Relaxed structures: TaRhSi

In TaRhSi, one Ta atom in 8 was replaced by Ti, V or Nb. All runs used one cell of 24 atoms, in which the atoms and the lattice relaxed.

TaRhSi (Pnma), relaxed in HSE06:
{"group": "Pnma", "cell": {"a": 6.371, "b": 3.731, "c": 7.258}, "sites": [["Rh", "4c", 0.1436, 0.25, 0.5641], ["Si", "4c", 0.2316, 0.75, 0.3762], ["Ta", "4c", 0.0244, 0.25, 0.1732]]}

TaRhSi (Pnma), relaxed in HISS:
{"group": "Pnma", "cell": {"a": 6.354, "b": 3.715, "c": 7.233}, "sites": [["Rh", "4c", 0.1431, 0.25, 0.5645], ["Si", "4c", 0.2315, 0.75, 0.3763], ["Ta", "4c", 0.024, 0.25, 0.173]]}

Ti substituting for Ta in TaRhSi (Pnma), 1 in 8, relaxed in r2SCAN:
24
Lattice="-6.3626 3.7442 -0.0019 6.3626 3.7442 0.0019 -0.0022 -3.7442 -7.2866" pbc="T T T"
Rh -2.264 0.936 -6.822
Rh 4.11 0.936 -6.822
Si -4.656 0.936 -6.377
Si 1.709 0.936 -6.391
Ta -0.164 -0.927 -6.025
Ta -0.164 2.799 -6.025
Ta -3.343 2.825 -4.914
Ta 3.019 2.792 -4.912
Si -1.498 0.936 -4.532
Si 4.902 0.936 -4.548
Rh 0.908 0.936 -4.114
Rh 0.935 4.68 -4.093
Rh -0.927 -0.937 -3.178
Rh -0.927 2.809 -3.178
Si -4.879 2.806 -2.741
Si 1.483 2.811 -2.739
Ti -3.018 0.936 -2.357
Ta 3.336 0.936 -2.388
Ta 0.164 0.936 -1.266
Ta 0.151 4.68 -1.257
Si -1.712 2.804 -0.911
Si 4.651 2.812 -0.909
Rh -4.103 2.812 -0.472
Rh 2.26 2.804 -0.47

Ti substituting for Ta in TaRhSi (Pnma), 1 in 8, relaxed in PBEsol:
24
Lattice="-6.3302 3.7363 -0.0012 6.3302 3.7363 0.0012 -0.0014 -3.7363 -7.2609" pbc="T T T"
Rh -2.249 0.934 -6.803
Rh 4.091 0.934 -6.803
Si -4.636 0.934 -6.353
Si 1.698 0.934 -6.366
Ta -0.165 -0.924 -6
Ta -0.165 2.792 -6
Ta -3.326 2.817 -4.898
Ta 3.004 2.787 -4.897
Si -1.494 0.934 -4.515
Si 4.874 0.934 -4.535
Rh 0.906 0.934 -4.093
Rh 0.931 4.67 -4.076
Rh -0.922 -0.935 -3.172
Rh -0.922 2.803 -3.172
Si -4.849 2.798 -2.728
Si 1.482 2.807 -2.727
Ta 3.322 0.934 -2.376
Ti -3.001 0.934 -2.346
Ta 0.164 0.934 -1.266
Ta 0.152 4.67 -1.257
Si -1.702 2.796 -0.911
Si 4.628 2.808 -0.91
Rh -4.084 2.806 -0.463
Rh 2.246 2.798 -0.462

Ti substituting for Ta in TaRhSi (Pnma), 1 in 8, relaxed in HSE06:
24
Lattice="-6.3577 3.7345 -0.0016 6.3577 3.7345 0.0016 -0.0019 -3.7345 -7.2519" pbc="T T T"
Rh -2.267 0.934 -6.791
Rh 4.101 0.934 -6.787
Si -4.648 0.934 -6.352
Si 1.712 0.934 -6.364
Ta -0.158 -0.925 -5.996
Ta -0.158 2.792 -5.996
Ta -3.334 2.816 -4.889
Ta 3.023 2.786 -4.888
Si -1.493 0.934 -4.504
Si 4.903 0.934 -4.521
Rh 0.902 0.934 -4.094
Rh 0.931 4.668 -4.072
Rh -0.922 -0.935 -3.164
Rh -0.922 2.802 -3.164
Si -4.88 2.798 -2.732
Si 1.478 2.804 -2.731
Ta 3.326 0.934 -2.377
Ti -3.019 0.934 -2.344
Ta 0.156 0.934 -1.26
Ta 0.146 4.668 -1.252
Si -1.715 2.796 -0.903
Si 4.643 2.806 -0.901
Rh -4.094 2.804 -0.471
Rh 2.264 2.798 -0.47

V substituting for Ta in TaRhSi (Pnma), 1 in 8, relaxed in r2SCAN:
24
Lattice="-6.3565 3.7288 0.0064 6.3565 3.7288 -0.0064 0.0073 -3.7288 -7.2724" pbc="T T T"
Rh -2.248 0.932 -6.797
Rh 4.105 0.932 -6.815
Si -4.648 0.932 -6.378
Si 1.714 0.932 -6.359
Ta -0.162 -0.919 -6.02
Ta -0.162 2.783 -6.02
Ta -3.333 2.791 -4.883
Ta 3.023 2.802 -4.889
Si 4.89 0.932 -4.552
Si -1.488 0.932 -4.495
Rh 0.924 0.932 -4.091
Rh 0.93 4.661 -4.106
Rh -0.913 -0.934 -3.17
Rh -0.913 2.799 -3.17
Si -4.85 2.768 -2.716
Si 1.506 2.826 -2.723
V -3.012 0.932 -2.388
Ta 3.346 0.932 -2.381
Ta 0.157 0.932 -1.277
Ta 0.155 4.661 -1.249
Si -1.726 2.777 -0.927
Si 4.631 2.816 -0.934
Rh -4.098 2.788 -0.462
Rh 2.259 2.805 -0.468

V substituting for Ta in TaRhSi (Pnma), 1 in 8, relaxed in PBEsol:
24
Lattice="-6.3194 3.7264 0.0077 6.3194 3.7264 -0.0077 0.0088 -3.7264 -7.245" pbc="T T T"
Rh -2.232 0.932 -6.776
Rh 4.083 0.932 -6.797
Si -4.624 0.932 -6.351
Si 1.701 0.932 -6.335
Ta -0.162 -0.917 -5.992
Ta -0.162 2.78 -5.992
Ta -3.313 2.792 -4.871
Ta 3.006 2.798 -4.879
Si -1.485 0.932 -4.473
Si 4.86 0.932 -4.537
Rh 0.921 0.932 -4.069
Rh 0.928 4.658 -4.086
Rh -0.906 -0.935 -3.162
Rh -0.906 2.798 -3.162
Si -4.816 2.765 -2.706
Si 1.503 2.825 -2.714
V -2.991 0.932 -2.37
Ta 3.329 0.932 -2.369
Ta 0.157 0.932 -1.277
Ta 0.156 4.658 -1.249
Si -1.713 2.776 -0.924
Si 4.606 2.814 -0.932
Rh -4.077 2.787 -0.454
Rh 2.242 2.803 -0.462

V substituting for Ta in TaRhSi (Pnma), 1 in 8, relaxed in HSE06:
24
Lattice="-6.3518 3.7184 0.0054 6.3518 3.7184 -0.0054 0.0062 -3.7184 -7.2382" pbc="T T T"
Rh -2.251 0.93 -6.767
Rh 4.098 0.93 -6.776
Si -4.641 0.93 -6.356
Si 1.718 0.93 -6.333
Ta -0.157 -0.917 -5.994
Ta -0.157 2.776 -5.994
Ta -3.325 2.778 -4.855
Ta 3.027 2.8 -4.86
Si -1.479 0.93 -4.473
Si 4.888 0.93 -4.524
Rh 0.918 0.93 -4.075
Rh 0.924 4.648 -4.087
Rh -0.911 -0.93 -3.157
Rh -0.911 2.789 -3.157
Si -4.851 2.757 -2.705
Si 1.501 2.82 -2.711
V -3.011 0.93 -2.375
Ta 3.336 0.93 -2.366
Ta 0.149 0.93 -1.275
Ta 0.147 4.648 -1.242
Si -1.731 2.766 -0.921
Si 4.621 2.812 -0.927
Rh -4.089 2.778 -0.462
Rh 2.263 2.8 -0.468

Nb substituting for Ta in TaRhSi (Pnma), 1 in 8, relaxed in r2SCAN:
24
Lattice="-6.381 3.7406 0.0009 6.381 3.7406 -0.0009 0.0011 -3.7406 -7.293" pbc="T T T"
Rh -2.267 0.935 -6.823
Rh 4.113 0.935 -6.823
Si -4.671 0.935 -6.385
Si 1.712 0.935 -6.391
Ta -0.161 -0.933 -6.033
Ta -0.161 2.804 -6.033
Ta -3.351 2.807 -4.909
Ta 3.03 2.804 -4.909
Si 4.901 0.935 -4.554
Si -1.479 0.935 -4.55
Rh 0.923 0.935 -4.115
Rh 0.92 4.676 -4.119
Rh -0.916 -0.938 -3.183
Rh -0.916 2.808 -3.183
Si -4.9 2.804 -2.737
Si 1.481 2.807 -2.738
Nb -3.03 0.935 -2.385
Ta 3.353 0.935 -2.384
Ta 0.16 0.935 -1.263
Ta 0.16 4.676 -1.262
Si -1.712 2.805 -0.909
Si 4.669 2.806 -0.91
Rh -4.114 2.81 -0.459
Rh 2.267 2.801 -0.46

Nb substituting for Ta in TaRhSi (Pnma), 1 in 8, relaxed in PBEsol:
24
Lattice="-6.348 3.7328 0.0013 6.348 3.7328 -0.0013 0.0015 -3.7328 -7.2677" pbc="T T T"
Rh -2.253 0.933 -6.804
Rh 4.094 0.933 -6.805
Si -4.65 0.933 -6.361
Si 1.701 0.933 -6.366
Ta -0.162 -0.931 -6.008
Ta -0.162 2.797 -6.008
Ta -3.335 2.801 -4.895
Ta 3.013 2.798 -4.896
Si -1.475 0.933 -4.533
Si 4.873 0.933 -4.541
Rh 0.921 0.933 -4.095
Rh 0.917 4.666 -4.099
Rh -0.913 -0.936 -3.177
Rh -0.913 2.803 -3.177
Si -4.87 2.797 -2.725
Si 1.478 2.802 -2.727
Nb -3.012 0.933 -2.373
Ta 3.338 0.933 -2.373
Ta 0.161 0.933 -1.263
Ta 0.162 4.666 -1.261
Si -1.701 2.799 -0.908
Si 4.647 2.8 -0.91
Rh -4.095 2.804 -0.452
Rh 2.254 2.795 -0.454

Nb substituting for Ta in TaRhSi (Pnma), 1 in 8, relaxed in HSE06:
24
Lattice="-6.3731 3.7319 0.0014 6.3731 3.7319 -0.0014 0.0016 -3.7319 -7.2586" pbc="T T T"
Rh -2.268 0.933 -6.79
Rh 4.104 0.933 -6.79
Si -4.662 0.933 -6.361
Si 1.714 0.933 -6.364
Ta -0.155 -0.931 -6.003
Ta -0.155 2.797 -6.003
Ta -3.341 2.799 -4.885
Ta 3.032 2.799 -4.887
Si -1.474 0.933 -4.522
Si 4.898 0.933 -4.528
Rh 0.919 0.933 -4.095
Rh 0.915 4.665 -4.1
Rh -0.91 -0.935 -3.168
Rh -0.91 2.801 -3.168
Si -4.895 2.795 -2.727
Si 1.478 2.803 -2.729
Nb -3.031 0.933 -2.373
Ta 3.344 0.933 -2.371
Ta 0.154 0.933 -1.26
Ta 0.154 4.665 -1.258
Si -1.714 2.797 -0.902
Si 4.659 2.801 -0.903
Rh -4.104 2.802 -0.457
Rh 2.269 2.795 -0.459

Nb substituting for Ta in TaRhSi (Pnma), 1 in 8, relaxed in HISS:
24
Lattice="-6.3568 3.715 0.0014 6.3568 3.715 -0.0014 0.0016 -3.715 -7.234" pbc="T T T"
Rh -2.265 0.929 -6.765
Rh 4.09 0.929 -6.764
Si -4.649 0.929 -6.34
Si 1.71 0.929 -6.343
Ta -0.152 -0.927 -5.984
Ta -0.152 2.785 -5.984
Ta -3.33 2.786 -4.868
Ta 3.027 2.787 -4.869
Si -1.469 0.929 -4.507
Si 4.886 0.929 -4.512
Rh 0.913 0.929 -4.084
Rh 0.909 4.644 -4.089
Rh -0.905 -0.931 -3.154
Rh -0.905 2.789 -3.154
Si -4.884 2.783 -2.718
Si 1.473 2.79 -2.72
Nb -3.025 0.929 -2.366
Ta 3.333 0.929 -2.364
Ta 0.151 0.929 -1.255
Ta 0.152 4.644 -1.252
Si -1.71 2.785 -0.898
Si 4.646 2.788 -0.899
Rh -4.091 2.79 -0.459
Rh 2.266 2.783 -0.46
